Computed properties of NbMoW4CN5 (Pm)

This crystal was derived from NbW5CN5 (Pm; itself made from WN by substitution) by replacing 20% of the W by Mo in an ordered pattern.

How was it computed?
We optimised the atoms and lattice with plane-wave r2SCAN in our DFT code, keeping the symmetry. For comparison we relaxed it with the hybrid HSE06 (our DFT code) and PBEsol (our DFT code).

Computing times, on virtual CPUs of a shared AMD EPYC server
Method | k-points | One run
r2SCAN (our DFT code) | 7×12×4 | 2.2 min on 1 CPU
r2SCAN (VASP) | 7×12×4 | not given
PBEsol (our DFT code) | 7×12×4 | 97 s on 1 CPU
HSE06 (our DFT code) | 7×11×4 | 81 s on 6 CPUs
One run is the wall time to compute the 12-atom cell from scratch, at fixed geometry with those k-points, plus any analysis of its bands, orbitals and charges, which differs between methods.

The formation energy's elemental references include diamond-cubic C. HSE06 tends to make a metal's bands too wide and its moments too large, so a GGA is often nearer to measurement. The density of states is a broadened average over interpolated bands, and can be 20% or more from the value at the Fermi level itself. A review of the runs doubts the density of states and volume per atom from HSE06 (our DFT code), as this method may have relaxed the cell to another structure than the given one.

Where are the atoms?
data_NbMoW4CN5
_symmetry_space_group_name_H-M 'Pm'
_symmetry_Int_Tables_number 6
_cell_length_a 5.005
_cell_length_b 2.885
_cell_length_c 8.568
_cell_angle_alpha 90
_cell_angle_beta 90.06
_cell_angle_gamma 90
loop_
_atom_site_label
_atom_site_fract_x
_atom_site_fract_y
_atom_site_fract_z
C1 0.8384 0.5 0.3359
N1 0.8328 0.5 0.0028
N2 0.8295 0.5 0.6624
N3 0.3347 0 0.9946
N4 0.3376 0 0.6651
N5 0.33 0 0.3383
Nb1 0.4997 0.5 0.1669
Mo1 0.9947 0 0.8341
W1 0.9975 0 0.5003
W2 0.9974 0 0.1685
W3 0.5028 0.5 0.8322
W4 0.5049 0.5 0.499

What does the calculation predict?
Property | r2SCAN | HSE06 | PBEsol
Formation energy (eV/atom) | −0.437 | −0.332 | −0.515
Volume per atom (Å³) | 10.31 | 10.18 | 10.16
Density of states within 0.4 eV of E_F (states/eV per atom) | 0.42 | 0.30 | 0.43

It has no band gap in r2SCAN, and the states at the Fermi level are mainly W d and Mo d. It has none in HSE06 either.

What is known of its stability?
At 0 K, the machine-learned potential PET-MAD-S 1.6 finds no imaginary vibration in a supercell of 48 atoms. Its r2SCAN energy of mixing from NbW5CN5 and NbMo5CN5 in the Pm structure is −13 meV/atom.